Relaxed structures: In4GaNAs4

Films of In4GaNAs4 with (100) faces were cut to different thicknesses. Each has the bulk's composition, and bare surfaces. Indices refer to the conventional cell of the ordered crystal (I-4). The in-plane lattice was held at the bulk's, and all atoms relaxed.

In4GaNAs4 (I-4), relaxed in PBEsol:
{"group": "I-4", "cell": {"a": 9.095, "c": 5.794}, "sites": [["As", "8g", 0.0951, 0.2991, 0.0135], ["Ga", "2c", 0, 0.5, 0.25], ["In", "8g", 0.0875, 0.82, 0.7095], ["N", "2b", 0, 0, 0.5]]}

In4GaNAs4 (I-4), relaxed in r2SCAN+D4:
{"group": "I-4", "cell": {"a": 9.094, "c": 5.79}, "sites": [["As", "8g", 0.0951, 0.2995, 0.014], ["Ga", "2c", 0, 0.5, 0.25], ["In", "8g", 0.0875, 0.8197, 0.71], ["N", "2b", 0, 0, 0.5]]}

The (100) surface of In4GaNAs4 (I-4), 4.5 Å film, relaxed in r2SCAN:
10
Lattice="9.1261 0 0 0 5.8099 0 0 0 16.654" pbc="T T F"
As 8.43 3.514 6.477
As 0.948 5.605 6.687
In 3.421 1.138 7.088
In 6.529 4.363 8.126
Ga 0 1.712 8.327
N 4.563 5.359 8.327
In 2.597 4.363 8.528
In 5.705 1.138 9.566
As 8.178 5.605 9.967
As 0.697 3.514 10.177

The (100) surface of In4GaNAs4 (I-4), 4.5 Å film, relaxed in PBEsol:
10
Lattice="9.0947 0 0 0 5.7944 0 0 0 16.654" pbc="T T F"
As 8.425 3.509 6.513
As 0.94 5.601 6.686
In 3.291 1.213 7.304
In 6.477 4.259 8.187
Ga 0 1.677 8.327
N 4.547 5.374 8.327
In 2.618 4.259 8.468
In 5.804 1.213 9.35
As 8.154 5.601 9.968
As 0.67 3.509 10.141

The (100) surface of In4GaNAs4 (I-4), 9.1 Å film, relaxed in r2SCAN:
20
Lattice="9.1261 0 0 0 5.8099 0 0 0 21.2017" pbc="T T F"
As 0.41 5.304 6.604
As 7.886 3.422 7.02
In 4.836 1.644 7.135
In 2.602 4.758 7.969
Ga 9.064 1.433 8.176
N 4.467 5.726 8.49
In 6.275 4.482 8.92
As 1.97 2.484 9.141
As 8.116 0.164 10.145
In 3.934 1.085 10.321
In 0.629 3.99 10.881
As 5.573 3.069 11.057
As 2.593 5.389 12.061
In 7.414 1.577 12.282
N 0.097 2.821 12.712
Ga 4.625 4.338 13.026
In 1.961 1.853 13.233
In 8.853 4.549 14.067
As 5.803 0.517 14.182
As 4.153 2.399 14.598

The (100) surface of In4GaNAs4 (I-4), 9.1 Å film, relaxed in PBEsol:
20
Lattice="9.0947 0 0 0 5.7944 0 0 0 21.2017" pbc="T T F"
As 0.415 5.252 6.618
As 7.851 3.402 7.04
In 4.863 1.79 7.352
In 2.612 4.759 7.991
Ga 9.027 1.408 8.165
N 4.462 5.724 8.529
In 6.247 4.469 8.93
As 2.001 2.429 9.099
As 8.101 0.15 10.142
In 3.909 1.036 10.393
In 0.639 3.933 10.809
As 5.541 3.047 11.06
As 2.546 5.327 12.103
In 7.395 1.572 12.272
N 0.086 2.827 12.672
Ga 4.615 4.305 13.036
In 1.936 1.862 13.21
In 8.779 4.687 13.85
As 5.791 0.505 14.162
As 4.132 2.355 14.584

The (100) surface of In4GaNAs4 (I-4), 13.6 Å film, relaxed in r2SCAN:
30
Lattice="9.1261 0 0 0 5.8099 0 0 0 25.7493" pbc="T T F"
As 0.401 5.337 6.552
In 4.914 1.543 6.984
As 7.862 3.454 7.013
In 2.575 4.743 7.927
Ga 9.083 1.471 8.151
N 4.47 5.701 8.397
In 6.286 4.505 8.949
As 1.873 2.589 9.247
As 8.187 0.173 10.097
In 3.865 1.108 10.153
As 5.492 2.981 11.008
In 0.717 4.126 11.149
In 7.498 1.686 12.106
As 2.693 5.632 12.073
N 0 2.937 12.875
Ga 4.563 4.28 12.875
In 1.628 1.686 13.644
As 6.433 5.632 13.677
In 8.41 4.126 14.6
As 3.634 2.981 14.742
In 5.261 1.108 15.596
As 0.939 0.173 15.653
As 7.253 2.589 16.503
In 2.84 4.505 16.801
N 4.656 5.701 17.352
Ga 0.043 1.471 17.598
In 6.551 4.743 17.823
As 1.264 3.454 18.736
In 4.212 1.543 18.765
As 8.725 5.337 19.197

The (100) surface of In4GaNAs4 (I-4), 13.6 Å film, relaxed in PBEsol:
30
Lattice="9.0947 0 0 0 5.7944 0 0 0 25.7493" pbc="T T F"
As 0.421 5.336 6.568
As 7.823 3.478 7.024
In 5.398 1.499 7.177
In 2.58 4.773 7.951
Ga 9.041 1.465 8.144
N 4.484 5.685 8.419
In 6.262 4.465 9.006
As 1.856 2.592 9.236
As 8.166 0.169 10.101
In 3.831 1.104 10.146
As 5.462 2.955 11.03
In 0.717 4.105 11.146
In 7.48 1.678 12.111
As 2.672 5.618 12.075
N 0 2.931 12.875
Ga 4.547 4.283 12.875
In 1.615 1.678 13.638
As 6.423 5.618 13.674
In 8.378 4.105 14.603
As 3.633 2.955 14.719
As 0.929 0.169 15.648
In 5.263 1.104 15.603
As 7.239 2.592 16.513
In 2.832 4.465 16.744
N 4.611 5.685 17.33
Ga 0.053 1.465 17.606
In 6.514 4.773 17.798
In 3.697 1.499 18.573
As 1.272 3.478 18.725
As 8.674 5.336 19.181

The (100) surface of In4GaNAs4 (I-4), 18.2 Å film, relaxed in r2SCAN:
40
Lattice="9.1261 0 0 0 5.8099 0 0 0 30.2969" pbc="T T F"
As 0.405 5.346 6.547
In 4.88 1.592 7.013
As 7.868 3.458 6.996
In 2.579 4.763 7.923
Ga 9.081 1.478 8.147
N 4.467 5.724 8.41
In 6.285 4.516 8.922
As 1.886 2.593 9.223
As 8.191 0.156 10.087
In 3.863 1.124 10.179
As 5.514 3.005 10.991
In 0.727 4.105 11.131
In 7.486 1.653 12.093
As 2.678 5.631 12.085
N 0.004 2.899 12.841
Ga 4.585 4.309 12.854
In 1.63 1.685 13.682
As 6.375 5.711 13.753
In 8.328 4.111 14.484
As 3.713 2.956 14.688
As 0.85 0.051 15.609
In 5.361 1.206 15.813
As 7.314 2.806 16.544
In 2.933 4.59 16.615
Ga 9.104 1.404 17.443
N 4.559 5.804 17.456
As 1.885 2.726 18.212
In 6.203 4.558 18.204
In 3.836 1.2 19.166
As 8.175 0.1 19.306
In 0.7 4.029 20.118
As 5.498 3.061 20.21
As 2.677 5.498 21.074
In 7.405 1.611 21.375
N 0.096 2.819 21.887
Ga 4.608 4.383 22.15
In 1.984 1.858 22.374
As 5.821 0.553 23.301
In 8.809 4.497 23.284
As 4.159 2.441 23.75

The (100) surface of In4GaNAs4 (I-4), 18.2 Å film, relaxed in PBEsol:
40
Lattice="9.0947 0 0 0 5.7944 0 0 0 30.2969" pbc="T T F"
As 0.411 5.344 6.575
As 7.816 3.478 7.022
In 5.342 1.544 7.202
In 2.576 4.794 7.955
Ga 9.031 1.473 8.152
N 4.473 5.706 8.443
In 6.253 4.475 8.991
As 1.868 2.593 9.214
As 8.164 0.15 10.101
In 3.824 1.119 10.184
As 5.479 2.977 11.026
In 0.728 4.085 11.128
In 7.463 1.642 12.109
As 2.653 5.618 12.1
N 0.003 2.893 12.838
Ga 4.561 4.306 12.869
In 1.623 1.691 13.685
As 6.353 5.699 13.764
In 8.302 4.098 14.476
As 3.7 2.949 14.7
As 0.847 0.052 15.597
In 5.34 1.201 15.821
As 7.289 2.802 16.533
In 2.924 4.589 16.612
Ga 9.081 1.409 17.428
N 4.544 5.79 17.459
As 1.895 2.721 18.197
In 6.179 4.539 18.188
In 3.82 1.188 19.169
As 8.163 0.08 19.271
In 0.723 4.016 20.113
As 5.478 3.048 20.196
As 2.679 5.491 21.083
In 7.389 1.578 21.306
N 0.075 2.809 21.854
Ga 4.611 4.37 22.145
In 1.971 1.897 22.342
In 8.3 4.441 23.095
As 5.826 0.581 23.275
As 4.136 2.447 23.722

The (100) surface of In4GaNAs4 (I-4), 18.2 Å film, relaxed in r2SCAN+D4:
40
Lattice="9.0944 0 0 0 5.7897 0 0 0 30.2969" pbc="T T F"
As 0.398 5.329 6.566
In 4.847 1.578 6.991
As 7.836 3.442 7.017
In 2.564 4.743 7.946
Ga 9.046 1.473 8.169
N 4.451 5.708 8.421
In 6.262 4.5 8.939
As 1.878 2.58 9.246
As 8.16 0.157 10.105
In 3.856 1.117 10.194
As 5.495 2.997 11.003
In 0.721 4.092 11.141
In 7.457 1.649 12.106
As 2.666 5.611 12.094
N 0.004 2.891 12.848
Ga 4.568 4.295 12.861
In 1.626 1.681 13.685
As 6.352 5.692 13.758
In 8.3 4.098 14.487
As 3.7 2.947 14.691
As 0.847 0.052 15.606
In 5.342 1.203 15.81
As 7.29 2.797 16.539
In 2.921 4.576 16.612
Ga 9.074 1.4 17.436
N 4.543 5.786 17.449
As 1.881 2.716 18.203
In 6.184 4.544 18.191
In 3.826 1.197 19.156
As 8.147 0.102 19.294
In 0.692 4.012 20.103
As 5.482 3.051 20.192
As 2.669 5.475 21.051
In 7.38 1.605 21.358
N 0.096 2.814 21.876
Ga 4.596 4.368 22.128
In 1.983 1.849 22.351
As 5.806 0.547 23.28
In 8.794 4.473 23.306
As 4.149 2.434 23.731
